Crystal record: Ag6S2Se (I4/mmm)

This crystal was derived from Li6S2Se (I4/mmm) by replacing Li by Ag.

r2SCAN: meta-GGA DFT (our DFT code), gave the structure
PBEsol: plane-wave DFT (GPAW), relaxed for itself
PET-OMat-S: machine-learned potential, relaxed for itself
OFR2: meta-GGA DFT (VASP), relaxed for itself

Computing times, on virtual CPUs of a shared AMD EPYC server
Method | k-points | One run
r2SCAN (our DFT code) | 5×5×5 | 38 s on 1 CPU
r2SCAN (GPAW) | 5×5×5 | not given
PBEsol (GPAW) | 5×5×5 | not given
r2SCAN+D3(BJ) (GPAW) | 5×5×5 | not given
OFR2 (VASP) | 5×5×5 | not given
HSE06 (our DFT code) | 4×4×4 | 63 s on 2 CPUs
HISS (our DFT code) | 4×4×4 | 66 s on 2 CPUs
PET-OMat-S | n/a | under 1 s on 1 CPU
One run is the wall time to compute the 9-atom cell from scratch, at fixed geometry with those k-points, plus any analysis of its bands, orbitals and charges, which differs between methods. Semilocal runs correct the energies, forces and stresses of HSE06 (our DFT code) and HISS (our DFT code) for a coarse k-mesh, and a single run's time leaves them out.

A machine-learned potential finds that this structure, once disturbed, distorts and gains at least 37 meV per atom. The formation energy's elemental references include the S8 molecule. OFR2 is an orbital-free form of r2SCAN, made for metals, which takes the density's Laplacian in place of the kinetic energy density.

The crystal is tetragonal (I4/mmm). Its primitive cell in POSCAR format:
Ag6S2Se
1.0
0 -4.4089 0
-4.4089 0 0
2.2045 -2.2045 -9.4653
Ag S Se
6 2 1
Direct
0.75 0.75 0.5
0.25 0.25 0.5
0.5887 0.9113 0.8227
0.4113 0.0887 0.1773
0.0887 0.4113 0.8227
0.9113 0.5887 0.1773
0.3309 0.6691 0.3382
0.6691 0.3309 0.6618
0 0 0

Property | Method and value
Formation energy (eV/atom) | r2SCAN gives −0.083, PBEsol gives 0.029, PET-OMat-S gives −0.013
Volume per atom (Å³) | r2SCAN gives 20.44, PBEsol gives 19.52, PET-OMat-S gives 20.94, OFR2 gives 19.83
Highest TO phonon at Γ (cm⁻¹) | r2SCAN gives 224, PBEsol gives 226, PET-OMat-S gives 203

It has no band gap in r2SCAN. It has none in HSE06 or HISS either.

At 0 K, r2SCAN finds a vibration that is very soft or unstable, though r2SCAN in the program GPAW finds no imaginary vibration at the zone centre.